Relaxed structures: CaSe

In CaSe, every Ca atom was replaced by Sr, Sn or Pb. Each began in the structure of CaSe, and the atoms and the lattice relaxed within its symmetry.

SrSe (Fm-3m), held on the lattice of CaSe, relaxed in r2SCAN (VASP):
{"group": "Fm-3m", "cell": {"a": 5.943}, "sites": [["Se", "4b", 0, 0, 0.5], ["Sr", "4a", 0, 0, 0]]}
